InGa5ScP7 (R3m)

This crystal was derived from InGa5AlAs7 (R3m; itself made from GaAs by substitution) by replacing As by Sb, then replacing Al by Sc, then replacing Sb by P.

Method
r2SCAN: meta-GGA DFT (our DFT code), gave the structure
G0W0@r2SCAN: many-body GW (VASP), at the r2SCAN geometry
PBEsol: plane-wave DFT (our DFT code), relaxed for itself

Computing times, on virtual CPUs of a shared AMD EPYC server
Method | k-points | One run
r2SCAN (our DFT code) | 7×7×7 | 3 min on 1 CPU
PBEsol (our DFT code) | 7×7×7 | 2.1 min on 1 CPU
SCAN (VASP) | 7×7×7 | not given
HSE06 (our DFT code) | 4×4×4 | 62 s on 4 CPUs
revPBE0+SOC (our DFT code) | 4×4×4 | 4 min on 16 CPUs
G0W0@r2SCAN (VASP) | 3×3×3 | not given
One run is the wall time to compute the 14-atom cell from scratch, at fixed geometry with those k-points, plus any analysis of its bands, orbitals and charges, which differs between methods. Semilocal runs correct the energies, forces and stresses of HSE06 (our DFT code) and revPBE0+SOC (our DFT code) for a coarse k-mesh, and a single run's time leaves them out.

The G0W0@r2SCAN k-mesh misses a band edge, which was reached by a step of 0.15 eV along the r2SCAN bands. The formation energy's elemental references include orthorhombic P.

Structure
The crystal is trigonal, R3m (No. 160, hexagonal axes), with a = 3.932 Å, c = 68.403 Å. Its sites are Sc 3a (0, 0, 0.7119); Ga 3a (0, 0, 0.9958), 3a (0, 0, 0.2835), 3a (0, 0, 0.5712), 3a (0, 0, 0.8589), 3a (0, 0, 0.1466); P 3a (0, 0, 0.9612), 3a (0, 0, 0.2489), 3a (0, 0, 0.5366), 3a (0, 0, 0.8243), 3a (0, 0, 0.1122), 3a (0, 0, 0.3940), 3a (0, 0, 0.6738); In 3a (0, 0, 0.4310).

Properties
Property | Method and value
Band gap (eV) | r2SCAN gives 1.21, G0W0@r2SCAN gives 1.95, PBEsol gives 0.87
Formation energy (eV/atom) | r2SCAN gives −0.556, PBEsol gives −0.417
Volume per atom (Å³) | r2SCAN gives 21.81, PBEsol gives 21.56
Harmonic-mean electron mass (m_e) | PBEsol gives 0.891

In r2SCAN the gap is indirect; the valence edge is mainly P p; the conduction edge is mainly Sc d. SG4 in the program VASP disagrees on the harmonic-mean electron mass, giving 1.137 m_e.

Stability
At 0 K, r2SCAN finds no imaginary vibration at the zone centre, though PBEsol finds it unstable against strain.